Relaxed structures: In2Bi

Films of In2Bi with (11-20) faces were cut to different thicknesses. Each has the bulk's composition, and bare surfaces. The in-plane lattice was held at the bulk's, and all atoms relaxed.

In2Bi (P63/mmc), relaxed in PBEsol (Quantum ESPRESSO):
{"group": "P6_3/mmc", "cell": {"a": 5.404, "c": 6.607}, "sites": [["Bi", "2c", "1/3", "2/3", 0.25], ["In", "2a", 0, 0, 0], ["In", "2d", "1/3", "2/3", 0.75]]}

The (11-20) surface of In2Bi (P63/mmc), 5.4 Å film, relaxed in PBEsol (Quantum ESPRESSO):
12
Lattice="6.6071 0 0 0 9.3593 0 0 0 15.7014" pbc="T T F"
In 1.652 1.583 6.521
Bi 4.955 1.612 6.459
Bi 1.652 7.748 6.459
In 4.955 7.777 6.521
In 0 4.68 6.651
In 3.304 4.68 6.651
In 0 0 9.051
In 3.304 0 9.051
Bi 1.652 3.068 9.242
In 4.955 3.097 9.18
In 1.652 6.262 9.18
Bi 4.955 6.291 9.242

The (11-20) surface of In2Bi (P63/mmc), 8.1 Å film, relaxed in PBEsol (Quantum ESPRESSO):
18
Lattice="6.6071 0 0 0 9.3593 0 0 0 18.4028" pbc="T T F"
In 1.652 1.568 6.507
In 4.955 7.792 6.507
Bi 4.955 1.574 6.598
In 0 4.68 6.59
In 3.304 4.68 6.59
Bi 1.652 7.785 6.598
In 0 0 9.201
In 3.304 0 9.201
In 4.955 3.03 9.201
Bi 1.652 3.264 9.201
Bi 4.955 6.095 9.201
In 1.652 6.329 9.201
Bi 4.955 1.574 11.805
In 0 4.68 11.813
In 3.304 4.68 11.813
Bi 1.652 7.785 11.805
In 1.652 1.568 11.895
In 4.955 7.792 11.895

The (11-20) surface of In2Bi (P63/mmc), 10.8 Å film, relaxed in PBEsol (Quantum ESPRESSO):
24
Lattice="6.6071 0 0 0 9.3593 0 0 0 21.1042" pbc="T T F"
Bi 4.955 1.621 6.411
Bi 1.652 7.738 6.411
In 1.652 1.573 6.53
In 0 4.68 6.53
In 3.304 4.68 6.53
In 4.955 7.786 6.53
In 0 0 9.04
In 3.304 0 9.04
In 4.955 3.065 9.123
In 1.652 6.294 9.123
Bi 1.652 3.171 9.262
Bi 4.955 6.189 9.262
Bi 4.955 1.509 11.843
Bi 1.652 7.85 11.843
In 1.652 1.614 11.981
In 4.955 7.745 11.981
In 0 4.68 12.064
In 3.304 4.68 12.064
In 0 0 14.574
In 3.304 0 14.574
In 4.955 3.106 14.574
In 1.652 6.253 14.574
Bi 1.652 3.058 14.693
Bi 4.955 6.301 14.693
